Relaxed structures: Y6NiSn2

One point defect at a time was put into Y6NiSn2: Y vacancy (14-fold site); Ni-on-Sn antisite. The perfect cell has 27 atoms. Its lattice was held, and the atoms relaxed.

Y6NiSn2 (P-62m), relaxed in PBEsol:
{"group": "P-62m", "cell": {"a": 8.553, "c": 3.697}, "sites": [["Ni", "1a", 0, 0, 0], ["Sn", "2d", "1/3", "2/3", 0.5], ["Y", "3f", 0, 0.5998, 0], ["Y", "3g", 0, 0.238, 0.5]]}

A neutral Y vacancy (14-fold site) in Y6NiSn2 (P-62m), 27-atom cell, relaxed in PBEsol:
{"group": "Amm2", "cell": {"a": 11.09, "b": 14.815, "c": 8.553}, "sites": [["Ni", "2b", 0.5, 0, 0.0248], ["Ni", "4c", 0.1632, 0, 0.9679], ["Sn", "4d", 0, 0.1827, 0.4851], ["Sn", "8f", 0.3245, 0.1708, 0.4936], ["Y", "2b", 0.5, 0, 0.3968], ["Y", "4c", 0.1551, 0, 0.443], ["Y", "4c", 0.3506, 0, 0.7642], ["Y", "4d", 0, 0.1122, 0.1314], ["Y", "4e", 0.5, 0.2052, 0.7961], ["Y", "8f", 0.1593, 0.1781, 0.7955], ["Y", "8f", 0.3262, 0.1169, 0.1212]]}

A neutral Y vacancy (14-fold site) in Y6NiSn2 (P-62m), 27-atom cell, relaxed in r2SCAN:
{"group": "Amm2", "cell": {"a": 11.77, "b": 14.737, "c": 8.508}, "sites": [["Ni", "2b", 0.5, 0, 0.9656], ["Ni", "4c", 0.1693, 0, 0.0376], ["Sn", "4d", 0, 0.1852, 0.5147], ["Sn", "8f", 0.3281, 0.1673, 0.5032], ["Y", "2b", 0.5, 0, 0.6097], ["Y", "4c", 0.1518, 0, 0.5515], ["Y", "4c", 0.352, 0, 0.2363], ["Y", "4d", 0, 0.1114, 0.8726], ["Y", "4e", 0.5, 0.209, 0.1997], ["Y", "8f", 0.1621, 0.1827, 0.2083], ["Y", "8f", 0.3232, 0.1167, 0.879]]}

A neutral Ni-on-Sn antisite in Y6NiSn2 (P-62m), 27-atom cell, spin-polarized, relaxed in PBEsol:
{"group": "P-6", "cell": {"a": 8.553, "c": 11.09}, "sites": [["Ni", "1b", 0, 0, 0.5], ["Ni", "1c", "1/3", "2/3", 0], ["Ni", "2g", 0, 0, 0.1669], ["Sn", "1e", "2/3", "1/3", 0], ["Sn", "2h", "1/3", "2/3", 0.3538], ["Sn", "2i", "2/3", "1/3", 0.3044], ["Y", "3j", 0.2405, 0.2273, 0], ["Y", "3k", 0.4146, 0.0214, 0.5], ["Y", "6l", 0.0373, 0.4291, 0.1571], ["Y", "6l", 0.2394, 0.2367, 0.3322]]}

A neutral Ni-on-Sn antisite in Y6NiSn2 (P-62m), 27-atom cell, spin-polarized, relaxed in r2SCAN (doubtful):
{"group": "P-6", "cell": {"a": 8.508, "c": 11.77}, "sites": [["Ni", "1b", 0, 0, 0.5], ["Ni", "1c", "1/3", "2/3", 0], ["Ni", "2g", 0, 0, 0.1669], ["Sn", "1e", "2/3", "1/3", 0], ["Sn", "2h", "1/3", "2/3", 0.3427], ["Sn", "2i", "2/3", "1/3", 0.31], ["Y", "3j", 0.2404, 0.2284, 0], ["Y", "3k", 0.4119, 0.0116, 0.5], ["Y", "6l", 0.0366, 0.429, 0.1549], ["Y", "6l", 0.2411, 0.2371, 0.3315]]}
